Relaxed structures: Y2GeSiO7

In Y2GeSiO7, every Y atom was replaced by Sc or La. Each began in the structure of Y2GeSiO7, and the atoms and the lattice relaxed within its symmetry.

Y2GeSiO7 (Cm), relaxed in PBEsol (VASP):
{"group": "Cm", "cell": {"a": 6.912, "b": 9.042, "c": 4.846, "beta": 101.95}, "sites": [["Ge", "2a", 0.2247, 0, 0.4099], ["O", "2a", 0.1072, 0.5, 0.2927], ["O", "2a", 0.3894, 0, 0.7343], ["O", "2a", 0.4891, 0.5, 0.4923], ["O", "4b", 0.2417, 0.1602, 0.2136], ["O", "4b", 0.264, 0.3505, 0.7795], ["Si", "2a", 0.275, 0.5, 0.5879], ["Y", "4b", 0.0016, 0.306, 0.9984]]}

Y2GeSiO7 (Cm), relaxed in WC (SIESTA):
{"group": "Cm", "cell": {"a": 6.95, "b": 9.028, "c": 4.834, "beta": 101.76}, "sites": [["Ge", "2a", 0.2272, 0, 0.4113], ["O", "2a", 0.1037, 0.5, 0.2915], ["O", "2a", 0.3896, 0, 0.7407], ["O", "2a", 0.4856, 0.5, 0.4829], ["O", "4b", 0.2453, 0.1631, 0.2165], ["O", "4b", 0.2628, 0.3496, 0.7787], ["Si", "2a", 0.2731, 0.5, 0.5859], ["Y", "4b", 0.0023, 0.304, 0.9986]]}

Sc2GeSiO7 (Cm), relaxed in WC (SIESTA):
{"group": "Cm", "cell": {"a": 6.473, "b": 8.617, "c": 4.818, "beta": 102.12}, "sites": [["Ge", "2a", 0.2458, 0, 0.4046], ["O", "2a", 0.0793, 0.5, 0.2986], ["O", "2a", 0.3946, 0, 0.7574], ["O", "2a", 0.4812, 0.5, 0.454], ["O", "4b", 0.2455, 0.175, 0.2098], ["O", "4b", 0.2673, 0.343, 0.7873], ["Sc", "4b", 0.0005, 0.3067, 0.0005], ["Si", "2a", 0.2725, 0.5, 0.5901]]}

La2GeSiO7 (Cm), relaxed in PBEsol (VASP):
{"group": "Cm", "cell": {"a": 7.312, "b": 9.513, "c": 4.866, "beta": 101.12}, "sites": [["Ge", "2a", 0.2163, 0, 0.4163], ["La", "4b", 0.0027, 0.3023, 0.9967], ["O", "2a", 0.1227, 0.5, 0.292], ["O", "2a", 0.3753, 0, 0.7334], ["O", "2a", 0.4889, 0.5, 0.4942], ["O", "4b", 0.2413, 0.1527, 0.2252], ["O", "4b", 0.2642, 0.3576, 0.7692], ["Si", "2a", 0.2805, 0.5, 0.582]]}

La2GeSiO7 (Cm), relaxed in WC (SIESTA):
{"group": "Cm", "cell": {"a": 7.369, "b": 9.481, "c": 4.854, "beta": 100.62}, "sites": [["Ge", "2a", 0.2194, 0, 0.4197], ["La", "4b", 0.0043, 0.2992, 0.9967], ["O", "2a", 0.1178, 0.5, 0.2909], ["O", "2a", 0.3705, 0, 0.7455], ["O", "2a", 0.4835, 0.5, 0.4745], ["O", "4b", 0.2478, 0.1566, 0.2337], ["O", "4b", 0.2631, 0.3566, 0.766], ["Si", "2a", 0.2784, 0.5, 0.5765]]}

Sc2GeSiO7 (Cm), held on the lattice of Y2GeSiO7, relaxed in PBEsol (VASP):
{"group": "Cm", "cell": {"a": 6.912, "b": 9.042, "c": 4.846, "beta": 101.95}, "sites": [["Ge", "2a", 0.2228, 0, 0.4025], ["O", "2a", 0.1057, 0.5, 0.2895], ["O", "2a", 0.3961, 0, 0.7361], ["O", "2a", 0.491, 0.5, 0.5007], ["O", "4b", 0.2352, 0.1621, 0.1957], ["O", "4b", 0.2654, 0.348, 0.7917], ["Sc", "4b", 0.0035, 0.3146, 0.9997], ["Si", "2a", 0.2763, 0.5, 0.5971]]}

Sc2GeSiO7 (Cm), held on the lattice of Y2GeSiO7, relaxed in WC (SIESTA):
{"group": "Cm", "cell": {"a": 6.95, "b": 9.031, "c": 4.834, "beta": 101.8}, "sites": [["Ge", "2a", 0.2247, 0, 0.403], ["O", "2a", 0.1031, 0.5, 0.2873], ["O", "2a", 0.399, 0, 0.7399], ["O", "2a", 0.4893, 0.5, 0.4992], ["O", "4b", 0.2371, 0.1644, 0.1948], ["O", "4b", 0.2635, 0.3467, 0.7921], ["Sc", "4b", 0.0044, 0.3135, 0.9999], ["Si", "2a", 0.274, 0.5, 0.597]]}
